Relaxed structures: PdNiSi2

A uniaxial stress strained PdNiSi2 along [100]. Positive strain is tensile. Indices refer to the conventional cell of the ordered crystal (Pmc21). The atoms and the rest of the lattice relaxed, so that the only stress is the imposed one.

PdNiSi2 (Pmc21), -0.8% uniaxial strain along [100], relaxed in PBEsol (VASP):
{"group": "Pmc2_1", "cell": {"a": 3.349, "b": 5.863, "c": 5.358}, "sites": [["Ni", "2a", 0, 0.0565, 0.5083], ["Pd", "2b", 0.5, 0.433, 0.4968], ["Si", "2a", 0, 0.3062, 0.1754], ["Si", "2b", 0.5, 0.1505, 0.8195]]}

PdNiSi2 (Pmc21), -1.6% uniaxial strain along [100], relaxed in PBEsol (VASP):
{"group": "Pmc2_1", "cell": {"a": 3.322, "b": 5.887, "c": 5.372}, "sites": [["Ni", "2a", 0, 0.0566, 0.5082], ["Pd", "2b", 0.5, 0.4333, 0.4969], ["Si", "2a", 0, 0.3047, 0.1755], ["Si", "2b", 0.5, 0.1521, 0.8194]]}

PdNiSi2 (Pmc21), -2.4% uniaxial strain along [100], relaxed in PBEsol (VASP):
{"group": "Pmc2_1", "cell": {"a": 3.295, "b": 5.91, "c": 5.391}, "sites": [["Ni", "2a", 0, 0.0566, 0.508], ["Pd", "2b", 0.5, 0.4336, 0.4971], ["Si", "2a", 0, 0.3032, 0.1758], ["Si", "2b", 0.5, 0.1537, 0.8191]]}

PdNiSi2 (Pmc21), -2.4% uniaxial strain along [100], relaxed in r2SCAN (VASP):
{"group": "Pmc2_1", "cell": {"a": 3.298, "b": 5.958, "c": 5.406}, "sites": [["Ni", "2a", 0, 0.0546, 0.5061], ["Pd", "2b", 0.5, 0.4347, 0.4985], ["Si", "2a", 0, 0.3011, 0.1756], ["Si", "2b", 0.5, 0.1556, 0.8198]]}

PdNiSi2 (Pmc21), -2.4% uniaxial strain along [100], other dimensions held, relaxed in PBEsol (VASP):
{"group": "Pmc2_1", "cell": {"a": 3.295, "b": 5.839, "c": 5.346}, "sites": [["Ni", "2a", 0, 0.0579, 0.5092], ["Pd", "2b", 0.5, 0.4329, 0.4961], ["Si", "2a", 0, 0.3042, 0.1745], ["Si", "2b", 0.5, 0.1519, 0.8202]]}
